Relaxed structures: In2GaSb3

In In2GaSb3, every Sb atom was replaced by P or As. Each began in the structure of In2GaSb3, and the atoms and the lattice relaxed within its symmetry.

In2GaAs3 (I-4m2), held on the lattice of In2GaSb3, relaxed in r2SCAN (VASP):
{"group": "I-4m2", "cell": {"a": 4.537, "c": 19.285}, "sites": [["As", "2c", 0, 0.5, 0.25], ["As", "4f", 0, 0.5, 0.5765], ["Ga", "2a", 0, 0, 0], ["In", "4e", 0, 0, 0.3366]]}

In2GaAs3 (I-4m2), held on the lattice of In2GaSb3, relaxed in LDA (CP2K):
{"group": "I-4m2", "cell": {"a": 4.477, "c": 18.989}, "sites": [["As", "2c", 0, 0.5, 0.25], ["As", "4f", 0, 0.5, 0.5764], ["Ga", "2a", 0, 0, 0], ["In", "4e", 0, 0, 0.3366]]}
